Relaxed structures: RbKAuAs

The crystal structure of RbKAuAs was changed from P21/m to Ama2 or Amm2. The composition was held, and the atoms and the lattice relaxed within each structure's symmetry.

RbKAuAs (P21/m), relaxed in OFR2 (VASP):
{"group": "P2_1/m", "cell": {"a": 6.187, "b": 6.249, "c": 6.478, "beta": 106.06}, "sites": [["As", "2e", 0.2412, 0.75, 0.2679], ["Au", "2a", 0, 0, 0], ["K", "2e", 0.1828, 0.25, 0.5032], ["Rb", "2e", 0.4651, 0.75, 0.8291]]}

RbKAuAs (P21/m), relaxed in r2SCAN+D3(BJ) (GPAW):
{"group": "P2_1/m", "cell": {"a": 6.18, "b": 6.262, "c": 6.495, "beta": 106.02}, "sites": [["As", "2e", 0.2413, 0.75, 0.2695], ["Au", "2a", 0, 0, 0], ["K", "2e", 0.1842, 0.25, 0.5033], ["Rb", "2e", 0.4639, 0.75, 0.8292]]}

RbKAuAs (Ama2), relaxed in OFR2 (VASP):
{"group": "Ama2", "cell": {"a": 6.274, "b": 7.631, "c": 10.079}, "sites": [["As", "4b", 0.25, 0.2453, 0.832], ["Au", "4a", 0, 0, 0.3254], ["K", "4b", 0.25, 0.3472, 0.1579], ["Rb", "4b", 0.25, 0.3481, 0.5007]]}

RbKAuAs (Amm2), relaxed in PBEsol (our DFT code):
{"group": "Amm2", "cell": {"a": 6.274, "b": 10.158, "c": 7.623}, "sites": [["As", "2a", 0, 0, 0.3829], ["As", "2b", 0.5, 0, 0.8907], ["Au", "4c", 0.2513, 0, 0.6356], ["K", "4e", 0.5, 0.1718, 0.293], ["Rb", "4d", 0, 0.172, 0.9869]]}

RbKAuAs (Amm2), relaxed in OFR2 (VASP):
{"group": "Amm2", "cell": {"a": 6.27, "b": 10.093, "c": 7.628}, "sites": [["As", "2a", 0, 0, 0.3821], ["As", "2b", 0.5, 0, 0.8922], ["Au", "4c", 0.2519, 0, 0.6355], ["K", "4e", 0.5, 0.1715, 0.2923], ["Rb", "4d", 0, 0.1718, 0.9873]]}

RbKAuAs (Amm2), relaxed in r2SCAN+D3(BJ) (GPAW):
{"group": "Amm2", "cell": {"a": 6.282, "b": 10.098, "c": 7.639}, "sites": [["As", "2a", 0, 0, 0.3813], ["As", "2b", 0.5, 0, 0.8936], ["Au", "4c", 0.2522, 0, 0.6354], ["K", "4e", 0.5, 0.1715, 0.2916], ["Rb", "4d", 0, 0.1719, 0.9878]]}
